Computed properties of W3MoAl2C2 (P3m1)

W3MoAl2C2 was derived from Nb3MoAl2C2 (P3m1; itself made from Nb2AlC by substitution) by replacing Nb by W.

How was it computed?
We optimised the atoms and lattice with plane-wave r2SCAN in our DFT code, keeping the symmetry. For comparison we relaxed it with PBEsol (our DFT code).

Computing times, on virtual CPUs of a shared AMD EPYC server
Method | k-points | One run
r2SCAN (our DFT code) | 15×15×3 | 89 s on 1 CPU
PBEsol (our DFT code) | 15×15×3 | 51 s on 1 CPU
TM (VASP) | 15×15×3 | not given
r2SCAN+SOC (our DFT code) | 15×15×3 | 2.3 min on 6 CPUs
HSE06 (our DFT code) | 12×12×3 | 66 s on 6 CPUs
HSE03 (our DFT code) | 12×12×3 | 66 s on 6 CPUs
PBEsol+DMFT (w2dynamics) | 16×16×4 | not given
One run is the wall time to compute the 8-atom cell from scratch, at fixed geometry with those k-points, plus any analysis of its bands, orbitals and charges, which differs between methods. DMFT's k-points and times are for primitive cells, which can have fewer atoms, and one run covers its bands and all the iterations of its loop.

The formation energy's elemental references include diamond-cubic C. The resistivity is only the part that phonons cause in a perfect, ordered crystal, by the Boltzmann equation with harmonic phonons and no thermal expansion. In tests, half of 74 compounds measured 1.1 to 2 times r2SCAN's value, or 1.2 to 2.1 times PBEsol's, in part from their defects. A quarter measured more, carbides often several times as much, and a few about a third less than was computed. Spin-orbit coupling is left out, and can matter with W: in tests with Ta, W, Re, Ir and Pt, leaving it out put the resistivity 4 to 36% low. The mean over directions is the inverse of the mean conductivity, and is near a polycrystal's value.

Where are the atoms?
The crystal is trigonal, P3m1 (No. 156), with a = 2.991 Å, c = 13.605 Å. Its sites are C 1c (2/3, 1/3, 0.0003), 1c (2/3, 1/3, 0.4998); Al 1a (0, 0, 0.7492), 1b (1/3, 2/3, 0.2504); W 1a (0, 0, 0.0912), 1b (1/3, 2/3, 0.9095), 1a (0, 0, 0.4098); Mo 1b (1/3, 2/3, 0.5897).

What does the calculation predict?
Property | r2SCAN | PBEsol
Formation energy (eV/atom) | −0.049 | −0.080
Volume per atom (Å³) | 13.18 | 13.05
Resistivity from phonons at 300 K (mean over directions), in μΩ cm | 27.7 | 27.3
Bulk modulus (GPa) | n/a | 218

It has no band gap in r2SCAN, and the states at the Fermi level are mainly W d and Mo d. It has none in HSE06 or HSE03 either. Dynamical mean-field theory (PBEsol+DMFT in w2dynamics; U = 3.2 eV and J = 0.53 eV on Mo d) describes the paramagnet at 600 K. Such results depend on U and J. The paramagnet is a Fermi liquid. It has a mass enhancement of 1.0 and no large unscreened d moment.

What is known of its stability?
At 0 K, r2SCAN finds no imaginary vibration in a supercell of 400 atoms.